Computed properties of TiCu (P3m1)

The starting structure is that of Ti (P6_3/mmc), with 1/2 of the Ti replaced by Cu in one ordered arrangement.

We optimised the atoms and lattice with plane-wave PBEsol in Quantum ESPRESSO, keeping the symmetry. For comparison we relaxed it with the machine-learned potential MACE-MPA-0.

Computing times, on virtual CPUs of a shared server
Method | k-points | One run
PBEsol (Quantum ESPRESSO) | 13×13×2 | 4.2 min on 8 CPUs
MACE-MPA-0 | n/a | under 1 s on 1 CPU
One run is the wall time to compute the 10-atom cell from scratch, at fixed geometry with those k-points, plus any analysis of its bands, orbitals and charges, which differs between methods.

A machine-learned potential finds that this structure, once disturbed, distorts and gains at least 151 meV per atom. The density of states is a broadened average over interpolated bands, and can be 20% or more from the value at the Fermi level itself.

Method | Formation energy (eV/atom) | Volume per atom (Å³) | Density of states at E_F (states/eV per atom)
PBEsol | 0.095 | 13.93 | 0.94
MACE-MPA-0 | 0.088 | 14.64 | n/a

It has no band gap in PBEsol, and the states at the Fermi level are mainly Ti d.

At 0 K, MACE-MPA-0 finds it unstable against strain. In PBEsol another structure, of space group Pm-3m, lies 137 meV/atom lower.

Trigonal, P3m1 (No. 156), with a = 2.694 Å, c = 22.155 Å
Ti 1b (1/3, 2/3, 0.0468), 1c (2/3, 1/3, 0.1569), 1b (1/3, 2/3, 0.2684), 1c (2/3, 1/3, 0.7337), 1b (1/3, 2/3, 0.8444)
Cu 1c (2/3, 1/3, 0.3674), 1b (1/3, 2/3, 0.4570), 1c (2/3, 1/3, 0.5453), 1b (1/3, 2/3, 0.6348), 1c (2/3, 1/3, 0.9454)